Relaxed structures: Ta6NiZn

In Ta6NiZn, one Zn atom in 4 was replaced by Mg or Cd. All runs used one cell of 32 atoms, in which the atoms and the lattice relaxed.

Mg substituting for Zn in Ta6NiZn (Pm-3), 1 in 4, relaxed in PBEsol (VASP):
{"group": "Im-3", "cell": {"a": 10.182}, "sites": [["Mg", "2a", 0, 0, 0], ["Ni", "8c", 0.25, 0.25, 0.25], ["Ta", "24g", 0, 0.2491, 0.374], ["Ta", "24g", 0, 0.2538, 0.1272], ["Zn", "6b", 0, 0, 0.5]]}

Cd substituting for Zn in Ta6NiZn (Pm-3), 1 in 4, relaxed in PBEsol (VASP):
{"group": "Im-3", "cell": {"a": 10.188}, "sites": [["Cd", "2a", 0, 0, 0], ["Ni", "8c", 0.25, 0.25, 0.25], ["Ta", "24g", 0, 0.248, 0.3735], ["Ta", "24g", 0, 0.2566, 0.1269], ["Zn", "6b", 0, 0, 0.5]]}
